Relaxed structures: Li2TaNbO6

In Li2TaNbO6, one Li atom in 8 (site 1 of 2) was replaced by Hg or Pb. All runs used one cell of 40 atoms, in which the atoms and the lattice relaxed.

Hg substituting for Li (site 1 of 2) in Li2TaNbO6 (R3), 1 in 8, spin-polarized, relaxed in PBE (VASP):
{"group": "R3", "cell": {"a": 10.584, "c": 13.952}, "sites": [["Hg", "3a", 0, 0, 0.7569], ["Li", "3a", 0, 0, 0.2184], ["Li", "9b", 0.0005, 0.4957, 0.2185], ["Li", "9b", 0.1613, 0.3337, 0.0579], ["Nb", "3a", 0, 0, 0.0027], ["Nb", "9b", 0.0042, 0.5022, 0.0019], ["O", "9b", 0.0237, 0.6682, 0.4324], ["O", "9b", 0.0277, 0.1676, 0.4347], ["O", "9b", 0.0303, 0.8593, 0.9294], ["O", "9b", 0.0332, 0.3633, 0.9341], ["O", "9b", 0.1233, 0.4488, 0.4364], ["O", "9b", 0.1502, 0.6722, 0.9333], ["O", "9b", 0.1603, 0.023, 0.0979], ["O", "9b", 0.1695, 0.1418, 0.5992], ["Ta", "3a", 0, 0, 0.5043], ["Ta", "9b", 0.1663, 0.8243, 0.8386]]}

Pb substituting for Li (site 1 of 2) in Li2TaNbO6 (R3), 1 in 8, spin-polarized, relaxed in PBE (VASP):
{"group": "R3", "cell": {"a": 10.68, "c": 13.913}, "sites": [["Li", "3a", 0, 0, 0.2167], ["Li", "9b", 0.0007, 0.4927, 0.726], ["Li", "9b", 0.1606, 0.3335, 0.5547], ["Nb", "3a", 0, 0, 0.0019], ["Nb", "9b", 0.0094, 0.5038, 0.0053], ["O", "9b", 0.0274, 0.6673, 0.4308], ["O", "9b", 0.0303, 0.1663, 0.4357], ["O", "9b", 0.0311, 0.8621, 0.9245], ["O", "9b", 0.0389, 0.3664, 0.9344], ["O", "9b", 0.1144, 0.4413, 0.4353], ["O", "9b", 0.1483, 0.6698, 0.9313], ["O", "9b", 0.1589, 0.0246, 0.0954], ["O", "9b", 0.1684, 0.135, 0.6025], ["Pb", "3a", 0, 0, 0.7538], ["Ta", "3a", 0, 0, 0.5083], ["Ta", "9b", 0.1693, 0.8248, 0.839]]}
